Trigonal SrMg2Au2Pb2 from first principles

This crystal was built from SrMg2Au2Sn2 (R-3m) by replacing Sn by Pb.

Method
Structure relaxed by r2SCAN in our DFT code. Relaxed separately: PBEsol (our DFT code) and the machine-learned potential PET-MAD-S 1.6.

Computing times, on virtual CPUs of a shared AMD EPYC server
Method | k-points | One run
r2SCAN (our DFT code) | 9×9×9 | 75 s on 1 CPU
r2SCAN (VASP) | 9×9×9 | not given
PBEsol (our DFT code) | 9×9×9 | 58 s on 1 CPU
rSCAN (VASP) | 9×9×9 | not given
rMS-RPBEl (VASP) | 9×9×9 | not given
HSE06 (our DFT code) | 7×7×7 | 42 s on 8 CPUs
PET-MAD-S 1.6 | n/a | 1.5 s on 1 CPU
One run is the wall time to compute the 7-atom cell from scratch, at fixed geometry with those k-points, plus any analysis of its bands, orbitals and charges, which differs between methods.

A machine-learned potential finds that this structure, once disturbed, distorts and gains at least 17 meV per atom. The density of states is a broadened average over interpolated bands, and can be 20% or more from the value at the Fermi level itself.

Properties
Property | r2SCAN | PBEsol | PET-MAD-S 1.6
Formation energy (eV/atom) | −0.473 | −0.421 | −0.484
Volume per atom (Å³) | 24.78 | 24.20 | 24.94
Bulk modulus (GPa) | n/a | n/a | 42
Density of states at E_F (states/eV per atom) | 0.29 | 0.31 | n/a

It has no band gap in r2SCAN. It has none in HSE06 either.

Stability
At 0 K, PET-MAD-S 1.6 finds a vibration that is very soft or unstable.

Structure
The crystal is trigonal (R-3m). Its primitive cell in POSCAR format:
SrMg2Au2Pb2
1.0
2.3559 4.0806 0
-2.3559 4.0806 0
0 -2.7204 9.0231
Mg Sr Pb Au
2 1 2 2
Direct
0.139 0.139 0.4171
0.861 0.861 0.5829
0 0 0
0.2571 0.2571 0.7713
0.7429 0.7429 0.2287
0.4457 0.4457 0.3371
0.5543 0.5543 0.6629